Orthorhombic TiNbNi from first principles

TiNbNi was modelled from TiTaNi (Fmmm) by replacing Ta by Nb.

r2SCAN: meta-GGA DFT, gave the structure
PBEsol: plane-wave DFT, relaxed for itself

Computing times, on virtual CPUs of a shared AMD EPYC server
Method | k-points | One run
r2SCAN | 10×10×10 | 72 s on 1 CPU
PBEsol | 10×10×10 | 44 s on 1 CPU
HSE06 | 8×8×8 | 49 s on 6 CPUs
HSE12+SOC | 8×8×8 | 2.4 min on 16 CPUs
One run is the wall time to compute the 6-atom cell from scratch, at fixed geometry with those k-points, plus any analysis of its bands, orbitals and charges, which differs between methods.

The properties listed below are for a state with no moment on Ni. The plasma energy is the unscreened one, from the bands' slopes on the Fermi surface, which was sampled on a fine grid of its own, and not on the k-mesh. It is not the plasmon's energy, which is shifted by transitions between bands. Among metals that have been measured, Drude fits to optical data mostly come within 10% of such values for simple and noble metals. They are up to about 40% lower for transition metals and their compounds, and lower still for strongly correlated ones. The mean over directions is a root mean square. The resistivity is only the part that phonons cause in a perfect, ordered crystal, by the Boltzmann equation with harmonic phonons and no thermal expansion. In tests, half of 74 compounds measured 1.1 to 2 times r2SCAN's value, or 1.2 to 2.1 times PBEsol's, in part from their defects. A quarter measured more, carbides often several times as much, and a few about a third less than was computed. With a mean free path under about 3 nm a real metal's resistivity begins to saturate. That is left out, and may be why PBEsol puts titanium's and vanadium's about 25% high. Vanadium's is 60% high in r2SCAN, which makes its coupling too strong. The mean over directions is the inverse of the mean conductivity, and is near a polycrystal's value.

The crystal is orthorhombic, Fmmm (No. 69), with a = 4.905 Å, b = 8.185 Å, c = 9.001 Å. Its sites are Ti 8i (0, 0, 0.157); Ni 8f (1/4, 1/4, 1/4); Nb 8h (0, 0.342, 0).

Method | Formation energy (eV/atom) | Volume per atom (Å³) | Resistivity from phonons at 300 K (mean over directions), in μΩ cm | Drude plasma energy (mean over directions), in eV
r2SCAN | −0.252 | 15.06 | 65.8 | 3.13
PBEsol | −0.265 | 14.74 | 70.1 | 3.05

It has no band gap in r2SCAN, and the states at the Fermi level are mainly Ti d and Nb d. It has none in HSE06 or HSE12+SOC either.

At 0 K, r2SCAN finds no imaginary vibration in a supercell of 384 atoms.